Monoclinic B4PAsSb2 from first principles

B4PAsSb2 was derived from Ga4PAsSb2 (Pm; itself made from In2PAs by substitution) by replacing Ga by B.

VASP relaxed the cell in PBE, with PBE PAW potentials (B, P, As, Sb), a 520 eV cutoff, Gaussian smearing of 0.02 eV. That geometry also served for the hybrid HSE06+D3(BJ) (VASP) and MS2 (GPAW). A copy was also relaxed with the machine-learned potential PET-OMat-S.

Computing times, on virtual CPUs of a shared server
Method | k-points | One run
PBE (VASP) | 5×7×4 | not given
MS2 (GPAW) | 5×7×4 | 1.7 min on 4 CPUs
HSE06+D3(BJ) (VASP) | 3×4×2 | not given
PET-OMat-S | n/a | under 1 s on 1 CPU
One run is the wall time to compute the 8-atom cell from scratch, at fixed geometry with those k-points, plus any analysis of its bands, orbitals and charges, which differs between methods.

The formation energy's elemental references include orthorhombic P.

Property | Method and value
Band gap (eV) | PBE gives 0.52, HSE06+D3(BJ) gives 1.14, MS2 gives 0.79
Formation energy (eV/atom) | PBE gives 0.149, PET-OMat-S gives 0.152
Volume per atom (Å³) | PBE gives 15.44, PET-OMat-S gives 15.42
Bulk modulus (GPa) | PET-OMat-S gives 116
Harmonic-mean electron mass (m_e) | PBE gives 0.309
Harmonic-mean hole mass (m_e) | PBE gives 0.25

In PBE the gap is indirect; the valence edge is mainly B p and Sb p.

At 0 K, PET-OMat-S finds no imaginary vibration in a supercell of 32 atoms. In PBE it is unstable against its elements.

The crystal is monoclinic, Pm (No. 6), with a = 4.970 Å, b = 3.518 Å, c = 7.065 Å, β = 90.1°. Its sites are P 1a (0.508, 0, 0.508); B 1a (0.722, 0, 0.276), 1b (0.222, 1/2, 0.985), 1a (0.762, 0, 0.725), 1b (0.288, 1/2, 0.515); As 1b (0.004, 1/2, 0.737); Sb 1a (0.497, 0, 0.993), 1b (0.998, 1/2, 0.262).